Relaxed structures: Sc2N

One point defect at a time was put into Sc2N: N vacancy (site 1 of 2); N vacancy (site 2 of 2). The perfect cell has 24 atoms. Its lattice was held, and the atoms relaxed.

Sc2N (R-3m), relaxed in r2SCAN+rVV10:
{"group": "R-3m", "cell": {"a": 3.214, "c": 32.089}, "sites": [["N", "3a", 0, 0, 0], ["N", "3b", 0, 0, 0.5], ["Sc", "6c", 0, 0, 0.1285], ["Sc", "6c", 0, 0, 0.2953]]}

A neutral N vacancy (site 1 of 2) in Sc2N (R-3m), 24-atom cell, relaxed in r2SCAN:
{"group": "R-3m", "cell": {"a": 6.443, "c": 32.2}, "sites": [["N", "3b", 0, 0, 0.5], ["N", "9d", 0, 0.5, 0.5], ["N", "9e", 0, 0.5, 0], ["Sc", "6c", 0, 0, 0.1278], ["Sc", "6c", 0, 0, 0.2961], ["Sc", "18h", 0.0004, 0.5002, 0.8711], ["Sc", "18h", 0.01, 0.505, 0.2944]]}

A neutral N vacancy (site 1 of 2) in Sc2N (R-3m), 24-atom cell, relaxed in PBEsol:
{"group": "R-3m", "cell": {"a": 6.383, "c": 31.981}, "sites": [["N", "3b", 0, 0, 0.5], ["N", "9d", 0, 0.5, 0.5], ["N", "9e", 0, 0.5, 0], ["Sc", "6c", 0, 0, 0.1283], ["Sc", "6c", 0, 0, 0.296], ["Sc", "18h", 0.0003, 0.5002, 0.8711], ["Sc", "18h", 0.0095, 0.5048, 0.2946]]}

A neutral N vacancy (site 1 of 2) in Sc2N (R-3m), 24-atom cell, relaxed in r2SCAN+rVV10:
{"group": "R-3m", "cell": {"a": 6.427, "c": 32.089}, "sites": [["N", "3b", 0, 0, 0.5], ["N", "9d", 0, 0.5, 0.5], ["N", "9e", 0, 0.5, 0], ["Sc", "6c", 0, 0, 0.1277], ["Sc", "6c", 0, 0, 0.2959], ["Sc", "18h", 0.0004, 0.5002, 0.8713], ["Sc", "18h", 0.0097, 0.5049, 0.2942]]}

A neutral N vacancy (site 2 of 2) in Sc2N (R-3m), 24-atom cell, relaxed in r2SCAN:
{"group": "R-3m", "cell": {"a": 6.443, "c": 32.2}, "sites": [["N", "3a", 0, 0, 0], ["N", "9d", 0, 0.5, 0.5], ["N", "9e", 0, 0.5, 0], ["Sc", "6c", 0, 0, 0.129], ["Sc", "6c", 0, 0, 0.2952], ["Sc", "18h", 0.0004, 0.5002, 0.7045], ["Sc", "18h", 0.0116, 0.5058, 0.8726]]}

A neutral N vacancy (site 2 of 2) in Sc2N (R-3m), 24-atom cell, relaxed in PBEsol:
{"group": "R-3m", "cell": {"a": 6.383, "c": 31.981}, "sites": [["N", "3a", 0, 0, 0], ["N", "9d", 0, 0.5, 0.5], ["N", "9e", 0, 0.5, 0], ["Sc", "6c", 0, 0, 0.1289], ["Sc", "6c", 0, 0, 0.2953], ["Sc", "18h", 0.0002, 0.5001, 0.7045], ["Sc", "18h", 0.0106, 0.5053, 0.8723]]}

A neutral N vacancy (site 2 of 2) in Sc2N (R-3m), 24-atom cell, relaxed in r2SCAN+rVV10:
{"group": "R-3m", "cell": {"a": 6.427, "c": 32.089}, "sites": [["N", "3a", 0, 0, 0], ["N", "9d", 0, 0.5, 0.5], ["N", "9e", 0, 0.5, 0], ["Sc", "6c", 0, 0, 0.1288], ["Sc", "6c", 0, 0, 0.2951], ["Sc", "18h", 0.0005, 0.5002, 0.7047], ["Sc", "18h", 0.0113, 0.5056, 0.8727]]}
